Relaxed structures: Cd3STe2

In Cd3STe2, every Cd atom was replaced by Mg or Hg. Each began in the structure of Cd3STe2, and the atoms and the lattice relaxed within its symmetry.

Cd3STe2 (Imm2), relaxed in vdW-DF2 (VASP):
{"group": "Imm2", "cell": {"a": 4.649, "b": 13.954, "c": 6.522}, "sites": [["Cd", "2a", 0, 0, 0.4688], ["Cd", "4d", 0, 0.347, 0.5164], ["S", "2b", 0, 0.5, 0.7548], ["Te", "4d", 0, 0.1649, 0.7468]]}

Cd3STe2 (Imm2), relaxed in LAK (VASP):
{"group": "Imm2", "cell": {"a": 4.57, "b": 13.718, "c": 6.422}, "sites": [["Cd", "2a", 0, 0, 0.533], ["Cd", "4d", 0, 0.3465, 0.4829], ["S", "2b", 0, 0.5, 0.2457], ["Te", "4d", 0, 0.1644, 0.2528]]}

Cd3STe2 (Imm2), relaxed in WC (SIESTA):
{"group": "Imm2", "cell": {"a": 4.448, "b": 13.366, "c": 6.24}, "sites": [["Cd", "2a", 0, 0, 0.5331], ["Cd", "4d", 0, 0.3476, 0.4827], ["S", "2b", 0, 0.5, 0.2432], ["Te", "4d", 0, 0.1651, 0.2541]]}

Mg3STe2 (Imm2), relaxed in vdW-DF2 (VASP):
{"group": "Imm2", "cell": {"a": 4.454, "b": 13.407, "c": 6.265}, "sites": [["Mg", "2a", 0, 0, 0.4603], ["Mg", "4d", 0, 0.3486, 0.5212], ["S", "2b", 0, 0.5, 0.7534], ["Te", "4d", 0, 0.1638, 0.747]]}

Mg3STe2 (Imm2), relaxed in LAK (VASP):
{"group": "Imm2", "cell": {"a": 4.402, "b": 13.26, "c": 6.193}, "sites": [["Mg", "2a", 0, 0, 0.5414], ["Mg", "4d", 0, 0.3488, 0.4779], ["S", "2b", 0, 0.5, 0.2462], ["Te", "4d", 0, 0.1636, 0.2533]]}

Hg3STe2 (Imm2), relaxed in vdW-DF2 (VASP):
{"group": "Imm2", "cell": {"a": 4.739, "b": 14.259, "c": 6.57}, "sites": [["Hg", "2a", 0, 0, 0.4846], ["Hg", "4d", 0, 0.3528, 0.5083], ["S", "2b", 0, 0.5, 0.7595], ["Te", "4d", 0, 0.1685, 0.7446]]}

Hg3STe2 (Imm2), relaxed in LAK (VASP):
{"group": "Imm2", "cell": {"a": 4.619, "b": 13.856, "c": 6.428}, "sites": [["Hg", "2a", 0, 0, 0.4817], ["Hg", "4d", 0, 0.3494, 0.5103], ["S", "2b", 0, 0.5, 0.7555], ["Te", "4d", 0, 0.1669, 0.7461]]}

Hg3STe2 (Imm2), relaxed in WC (SIESTA):
{"group": "Imm2", "cell": {"a": 4.478, "b": 13.449, "c": 6.284}, "sites": [["Hg", "2a", 0, 0, 0.5308], ["Hg", "4d", 0, 0.347, 0.4837], ["S", "2b", 0, 0.5, 0.2443], ["Te", "4d", 0, 0.1654, 0.2538]]}

Hg3STe2 (Imm2), held on the lattice of Cd3STe2, relaxed in r2SCAN (VASP):
{"group": "Imm2", "cell": {"a": 4.486, "b": 13.464, "c": 6.29}, "sites": [["Hg", "2a", 0, 0, 0.4741], ["Hg", "4d", 0, 0.3478, 0.5141], ["S", "2b", 0, 0.5, 0.7559], ["Te", "4d", 0, 0.1661, 0.7459]]}

Hg3STe2 (Imm2), held on the lattice of Cd3STe2, relaxed in PBEsol (VASP):
{"group": "Imm2", "cell": {"a": 4.442, "b": 13.333, "c": 6.232}, "sites": [["Hg", "2a", 0, 0, 0.4727], ["Hg", "4d", 0, 0.3473, 0.5148], ["S", "2b", 0, 0.5, 0.7559], ["Te", "4d", 0, 0.166, 0.746]]}

Hg3STe2 (Imm2), held on the lattice of Cd3STe2, relaxed in vdW-DF2 (VASP):
{"group": "Imm2", "cell": {"a": 4.65, "b": 13.954, "c": 6.52}, "sites": [["Hg", "2a", 0, 0, 0.5182], ["Hg", "4d", 0, 0.352, 0.4906], ["S", "2b", 0, 0.5, 0.2393], ["Te", "4d", 0, 0.1685, 0.2556]]}

Hg3STe2 (Imm2), held on the lattice of Cd3STe2, relaxed in LAK (VASP):
{"group": "Imm2", "cell": {"a": 4.57, "b": 13.719, "c": 6.422}, "sites": [["Hg", "2a", 0, 0, 0.48], ["Hg", "4d", 0, 0.3487, 0.5112], ["S", "2b", 0, 0.5, 0.7556], ["Te", "4d", 0, 0.1668, 0.746]]}
